Relaxed structures: Ti4CN3

In Ti4CN3, every Ti atom was replaced by Zr or Nb. Each began in the structure of Ti4CN3, and the atoms and the lattice relaxed within its symmetry.

Ti4CN3 (P4/mmm), relaxed in WC (Quantum ESPRESSO):
{"group": "P4/mmm", "cell": {"a": 2.993, "c": 8.474}, "sites": [["C", "1b", 0, 0, 0.5], ["N", "1a", 0, 0, 0], ["N", "2h", 0.5, 0.5, 0.2482], ["Ti", "1c", 0.5, 0.5, 0], ["Ti", "1d", 0.5, 0.5, 0.5], ["Ti", "2g", 0, 0, 0.2518]]}

Ti4CN3 (P4/mmm), relaxed in r2SCAN (our DFT code):
{"group": "P4/mmm", "cell": {"a": 3.008, "c": 8.518}, "sites": [["C", "1b", 0, 0, 0.5], ["N", "1a", 0, 0, 0], ["N", "2h", 0.5, 0.5, 0.2477], ["Ti", "1c", 0.5, 0.5, 0], ["Ti", "1d", 0.5, 0.5, 0.5], ["Ti", "2g", 0, 0, 0.2527]]}

Ti4CN3 (P4/mmm), relaxed in PW91 (SIESTA):
{"group": "P4/mmm", "cell": {"a": 3.022, "c": 8.558}, "sites": [["C", "1b", 0, 0, 0.5], ["N", "1a", 0, 0, 0], ["N", "2h", 0.5, 0.5, 0.248], ["Ti", "1c", 0.5, 0.5, 0], ["Ti", "1d", 0.5, 0.5, 0.5], ["Ti", "2g", 0, 0, 0.2526]]}

Zr4CN3 (P4/mmm), relaxed in PBEsol (our DFT code):
{"group": "P4/mmm", "cell": {"a": 3.239, "c": 9.176}, "sites": [["C", "1b", 0, 0, 0.5], ["N", "1a", 0, 0, 0], ["N", "2h", 0.5, 0.5, 0.2481], ["Zr", "1c", 0.5, 0.5, 0], ["Zr", "1d", 0.5, 0.5, 0.5], ["Zr", "2g", 0, 0, 0.2515]]}

Zr4CN3 (P4/mmm), relaxed in WC (Quantum ESPRESSO):
{"group": "P4/mmm", "cell": {"a": 3.245, "c": 9.194}, "sites": [["C", "1b", 0, 0, 0.5], ["N", "1a", 0, 0, 0], ["N", "2h", 0.5, 0.5, 0.2481], ["Zr", "1c", 0.5, 0.5, 0], ["Zr", "1d", 0.5, 0.5, 0.5], ["Zr", "2g", 0, 0, 0.2515]]}

Zr4CN3 (P4/mmm), relaxed in PW91 (SIESTA):
{"group": "P4/mmm", "cell": {"a": 3.275, "c": 9.28}, "sites": [["C", "1b", 0, 0, 0.5], ["N", "1a", 0, 0, 0], ["N", "2h", 0.5, 0.5, 0.2478], ["Zr", "1c", 0.5, 0.5, 0], ["Zr", "1d", 0.5, 0.5, 0.5], ["Zr", "2g", 0, 0, 0.2526]]}

Nb4CN3 (P4/mmm), unstable to distortion according to a learned potential, relaxed in WC (Quantum ESPRESSO):
{"group": "P4/mmm", "cell": {"a": 3.114, "c": 8.827}, "sites": [["C", "1b", 0, 0, 0.5], ["N", "1a", 0, 0, 0], ["N", "2h", 0.5, 0.5, 0.2499], ["Nb", "1c", 0.5, 0.5, 0], ["Nb", "1d", 0.5, 0.5, 0.5], ["Nb", "2g", 0, 0, 0.2527]]}

Nb4CN3 (P4/mmm), unstable to distortion according to a learned potential, relaxed in r2SCAN (our DFT code):
{"group": "P4/mmm", "cell": {"a": 3.13, "c": 8.869}, "sites": [["C", "1b", 0, 0, 0.5], ["N", "1a", 0, 0, 0], ["N", "2h", 0.5, 0.5, 0.2496], ["Nb", "1c", 0.5, 0.5, 0], ["Nb", "1d", 0.5, 0.5, 0.5], ["Nb", "2g", 0, 0, 0.2538]]}

Zr4CN3 (P4/mmm), held on the lattice of Ti4CN3, relaxed in PBEsol (our DFT code):
{"group": "P4/mmm", "cell": {"a": 2.987, "c": 8.458}, "sites": [["C", "1b", 0, 0, 0.5], ["N", "1a", 0, 0, 0], ["N", "2h", 0.5, 0.5, 0.2493], ["Zr", "1c", 0.5, 0.5, 0], ["Zr", "1d", 0.5, 0.5, 0.5], ["Zr", "2g", 0, 0, 0.2499]]}

Zr4CN3 (P4/mmm), held on the lattice of Ti4CN3, relaxed in WC (Quantum ESPRESSO):
{"group": "P4/mmm", "cell": {"a": 2.993, "c": 8.474}, "sites": [["C", "1b", 0, 0, 0.5], ["N", "1a", 0, 0, 0], ["N", "2h", 0.5, 0.5, 0.2492], ["Zr", "1c", 0.5, 0.5, 0], ["Zr", "1d", 0.5, 0.5, 0.5], ["Zr", "2g", 0, 0, 0.25]]}

Zr4CN3 (P4/mmm), held on the lattice of Ti4CN3, relaxed in r2SCAN (our DFT code):
{"group": "P4/mmm", "cell": {"a": 3.008, "c": 8.517}, "sites": [["C", "1b", 0, 0, 0.5], ["N", "1a", 0, 0, 0], ["N", "2h", 0.5, 0.5, 0.2488], ["Zr", "1c", 0.5, 0.5, 0], ["Zr", "1d", 0.5, 0.5, 0.5], ["Zr", "2g", 0, 0, 0.2505]]}
